Relaxed structures: BiOF

Biaxial strain was applied to BiOF in the (0001) plane. Positive strain is tensile. The atoms and the rest of the lattice relaxed, so that the only stress is the imposed one.

BiOF (R-3m), -1.2% biaxial strain in the (0001) plane, relaxed in PBEsol (VASP):
{"group": "R-3m", "cell": {"a": 3.918, "c": 20.436}, "sites": [["Bi", "6c", 0, 0, 0.2393], ["F", "6c", 0, 0, 0.3766], ["O", "6c", 0, 0, 0.1286]]}

BiOF (R-3m), -2.4% biaxial strain in the (0001) plane, relaxed in PBEsol (VASP):
{"group": "R-3m", "cell": {"a": 3.871, "c": 20.725}, "sites": [["Bi", "6c", 0, 0, 0.2393], ["F", "6c", 0, 0, 0.3756], ["O", "6c", 0, 0, 0.1293]]}

BiOF (R-3m), -3.6% biaxial strain in the (0001) plane, relaxed in PBEsol (VASP):
{"group": "R-3m", "cell": {"a": 3.823, "c": 21.031}, "sites": [["Bi", "6c", 0, 0, 0.2392], ["F", "6c", 0, 0, 0.3747], ["O", "6c", 0, 0, 0.1299]]}

BiOF (R-3m), -3.6% biaxial strain in the (0001) plane, other dimensions held, relaxed in PBEsol (VASP):
{"group": "R-3m", "cell": {"a": 3.823, "c": 20.169}, "sites": [["Bi", "6c", 0, 0, 0.2409], ["F", "6c", 0, 0, 0.3725], ["O", "6c", 0, 0, 0.1279]]}
